Crystal record: CuIn3Sb2Te2 (P-4m2)

The starting structure is a calculated one, made by putting other elements into a structure from the Materials Project or the Crystallography Open Database and relaxing it with the learned potential PET-OMat.

How was it computed?
We optimised the atoms and lattice with plane-wave r2SCAN in VASP, keeping the symmetry. We then ran the hybrid HSE06 (VASP) on the result. For comparison we relaxed it with PBEsol (VASP) and the machine-learned potential PET-OMAD-S.

Computing times, on virtual CPUs of a shared Intel Xeon server
Method | k-points | One run
r2SCAN (VASP) | 6×6×2 | not given
r2SCAN (GPAW) | 6×6×2 | 8.5 min on 8 CPUs
PBEsol (VASP) | 6×6×2 | not given
HSE06 (VASP) | 5×5×2 | not given
PBE0 (PySCF) | 3×3×1 | not given
PET-OMAD-S | n/a | under 1 s on 1 CPU
One run is the wall time to compute the 8-atom cell from scratch, at fixed geometry with those k-points, plus any analysis of its bands, orbitals and charges, which differs between methods. Semilocal runs correct the energies, forces and stresses of HSE06 (VASP) for a coarse k-mesh, and a single run's time leaves them out.

Spin-orbit coupling is left out of the properties listed below, though the crystal holds Sb and Te. The HSE06 k-mesh is coarse, which can put its gap about 0.1 eV off. A review of the runs doubts the band gap from PBE0 (PySCF), as the run may have ended in a false, metastable or unconverged electronic or spin state.

What does the calculation predict?
Property | r2SCAN | HSE06 | PBEsol | PET-OMAD-S
Band gap (eV) | 0.08 | 0.48 | 0.00 | n/a
Formation energy (eV/atom) | −0.296 | n/a | −0.137 | −0.139
Volume per atom (Å³) | 32.78 | n/a | 32.14 | 32.13
Bulk modulus (GPa) | n/a | n/a | n/a | 45

The r2SCAN gap is so narrow that the bands may be crossed or inverted.

What is known of its stability?
At 0 K, PET-OMAD-S finds no imaginary vibration in a supercell of 32 atoms.

Where are the atoms?
data_CuIn3Sb2Te2
_symmetry_space_group_name_H-M 'P-4m2'
_symmetry_Int_Tables_number 115
_cell_length_a 4.547
_cell_length_b 4.547
_cell_length_c 12.684
_cell_angle_alpha 90
_cell_angle_beta 90
_cell_angle_gamma 90
loop_
_atom_site_label
_atom_site_fract_x
_atom_site_fract_y
_atom_site_fract_z
Cu1 0 0 0
In1 0 0 0.5
In2 0.5 0.5 0.2376
Sb1 0 0.5 0.3684
Te1 0.5 0 0.1021

Cu has 4 Te at 2.62 Å.